Crystal record: CuAuAgIn (I-4m2)

This crystal was derived from PdAuAgIn (I-4m2) by replacing Pd by Cu.

We optimised the atoms and lattice with plane-wave r2SCAN in our DFT code, keeping the symmetry. We then ran RPA@r2SCAN (VASP) on the result. For comparison we relaxed it with the hybrid HSE06 (our DFT code) and PBEsol (our DFT code).

Computing times, on virtual CPUs of a shared AMD EPYC server
Method | k-points | One run
r2SCAN (our DFT code) | 12×12×12 | 70 s on 1 CPU
PBEsol (our DFT code) | 12×12×12 | 55 s on 1 CPU
r2SCAN+rVV10 (our DFT code) | 12×12×12 | 42 s on 1 CPU
r2SCAN-L (VASP) | 12×12×12 | not given
HSE06 (our DFT code) | 10×10×10 | 43 s on 8 CPUs
HISS (our DFT code) | 10×10×10 | 46 s on 8 CPUs
RPA@r2SCAN (VASP) | n/a | not given
One run is the wall time to compute the 4-atom cell from scratch, at fixed geometry with those k-points, plus any analysis of its bands, orbitals and charges, which differs between methods. The RPA's time for a cell covers about twenty starts of its program, on the primitive cell and several k-meshes, which count as one run.

The RPA's numerical error is about 5 meV per atom in a crystal with a clear gap and 15 in one without, or at times three times that, so it doesn't resolve smaller differences. The Fermi velocity is from interpolated bands, which at times puts it 10 to 20% too low. HSE06 tends to make a metal's bands too wide and its moments too large, so a GGA is often nearer to measurement. The density of states is a broadened average over interpolated bands, and can be 20% or more from the value at the Fermi level itself.

Property | r2SCAN | HSE06 | PBEsol | RPA@r2SCAN
Formation energy (eV/atom) | −0.059 | −0.108 | −0.065 | −0.096
Volume per atom (Å³) | 16.88 | 17.17 | 16.45 | n/a
Bulk modulus (GPa) | n/a | 104 | 126 | n/a
Density of states at E_F (states/eV per atom) | 0.29 | 0.26 | 0.31 | n/a
Shear modulus (GPa) | n/a | 23 | 28 | n/a
Highest phonon at Γ (cm⁻¹) | 156 | 153 | 163 | n/a
Mean Fermi velocity (10⁵ m/s) | 11.9 | 13.9 | 11.0 | n/a

It has no band gap in r2SCAN. It has none in HSE06 or HISS either.

At 0 K, r2SCAN finds no imaginary vibration at the zone centre.

The crystal is tetragonal (I-4m2). Its primitive cell in JSON:
{"lattice_angstrom": [[2.0389, 4.0609, -2.0389], [-2.0389, 4.0609, 2.0389], [2.0389, -4.0609, 2.0389]], "species": ["Cu", "Ag", "In", "Au"], "fractional": [[0.0, 0.0, 0.0], [0.25, 0.75, 0.5], [0.75, 0.25, 0.5], [0.5, 0.5, 0.0]]}